Relaxed structures: Sc4InN5

Films of Sc4InN5 were cut with (100) or (110) faces. Each has the bulk's composition, and bare surfaces. Indices refer to the conventional cell of the ordered crystal (C2/m). On the cubic axes of the simpler crystal in which Sc and In aren't told apart, (100) is of the type {211} and (110) is of the type {321}. The in-plane lattice was held at the bulk's, and all atoms relaxed.

The (110) surface of Sc4InN5 (C2/m), 12.1 Å film, relaxed in PBEsol:
40
Lattice="5.5046 0 0 -1.8547 6.8823 0 0 0 24.4596" pbc="T T F"
N 2.29 6.468 6.572
Sc 0.478 2.894 6.723
N -0.321 4.558 7.241
Sc 3.345 1.286 7.298
In -1.359 6.443 7.539
N 2.205 3.108 7.691
Sc 1.493 5.264 8.099
N -0.452 1.879 8.327
N 2.344 0.292 8.812
Sc 4.166 3.757 8.954
Sc 1.396 2.258 9.537
N 3.163 5.624 9.514
Sc 4.191 0.754 10.164
N 0.476 4.126 10.188
N 3.215 2.701 10.724
In -0.44 6.148 10.687
N 0.442 1.276 11.315
Sc 2.27 4.676 11.297
Sc -0.46 3.202 11.937
N 1.451 6.685 11.884
Sc 2.311 1.715 12.523
N 4.05 5.115 12.575
N 1.408 3.642 13.145
Sc 5.085 0.241 13.163
N 4.14 2.216 13.736
In 0.436 5.652 13.772
N 1.374 0.791 14.272
Sc 3.164 4.163 14.295
Sc 0.455 2.659 14.922
N 2.338 6.176 14.946
Sc 3.189 1.161 15.505
N -0.493 4.625 15.647
N 2.303 3.039 16.132
Sc -1.497 6.535 16.361
N -0.354 1.809 16.769
In 1.354 5.357 16.921
N 2.172 0.359 17.218
Sc 4.01 3.631 17.161
Sc 1.372 2.023 17.737
N 3.21 5.331 17.887
